Crystal record: YbIn2Sb2 (P-3m1)

This crystal was derived from YbMg2Sb2 (P-3m1) by replacing Mg by In.

PBEsol: plane-wave DFT (VASP), gave the structure
r2SCAN: meta-GGA DFT (VASP), relaxed for itself

Computing times, on virtual CPUs of a shared server
Method | k-points | Work | Runs | Total CPU time
PBEsol (VASP) | 9×9×5 | 5 cells of 5 atoms, relaxed, with elastic constants | 151 | 6.9 h
r2SCAN (VASP) | 9×9×5 | 2 cells of 5 atoms, relaxed, with elastic constants | 34 | 6.8 h
HSEsol (VASP) | 5×5×3 | 2 cells of 5 atoms, fixed geometry | 2 | 41 min
This crystal was computed as one of a series. A total includes any relaxation, mostly from another method's geometry, and further runs for band edges, spin states, other properties or references, whose cells and meshes can differ.

A machine-learned potential finds that this structure, once disturbed, distorts and gains at least 65 meV per atom. The density of states is a broadened average over interpolated bands, and can be 20% or more from the value at the Fermi level itself. PBEsol: The 4f electrons are frozen in the core as in Yb2+, so there are no 4f levels or moments. r2SCAN: The 4f electrons are frozen in the core as in Yb2+, so there are no 4f levels or moments. PBEsol (VASP): With the Yb_2 pseudopotential, volumes can be far from those in all-electron runs with the same functional: YbO's is 5% smaller and YbF2's over 10% smaller, while YbS's is 4% larger. r2SCAN (VASP): With the Yb_2 pseudopotential, volumes can be far from those in all-electron runs with the same functional: YbO's is 5% smaller and YbF2's over 10% smaller, while YbS's is 4% larger.

data_YbIn2Sb2
_symmetry_space_group_name_H-M 'P-3m1'
_symmetry_Int_Tables_number 164
_cell_length_a 4.497
_cell_length_b 4.497
_cell_length_c 8.536
_cell_angle_alpha 90
_cell_angle_beta 90
_cell_angle_gamma 120
loop_
_atom_site_label
_atom_site_fract_x
_atom_site_fract_y
_atom_site_fract_z
In1 0.3333 0.6667 0.3714
Sb1 0.6667 0.3333 0.2039
Yb1 0 0 0

Formation energy (eV/atom): PBEsol gives −0.276
Volume per atom (Å³): PBEsol gives 29.90, r2SCAN gives 31.09
Density of states at E_F (states/eV per atom): PBEsol gives 0.50, r2SCAN gives 0.52

It has no band gap in PBEsol. In ABINIT, PBEsol gives a density of states at E_F of 1.07 states/eV per atom. All-electron PBEsol in the program FLEUR disagrees on the density of states at E_F, giving 0.91 states/eV per atom. The machine-learned potential PET-OMat-S has no result, as it relaxes the crystal to another structure.

At 0 K, PBEsol finds it unstable against strain.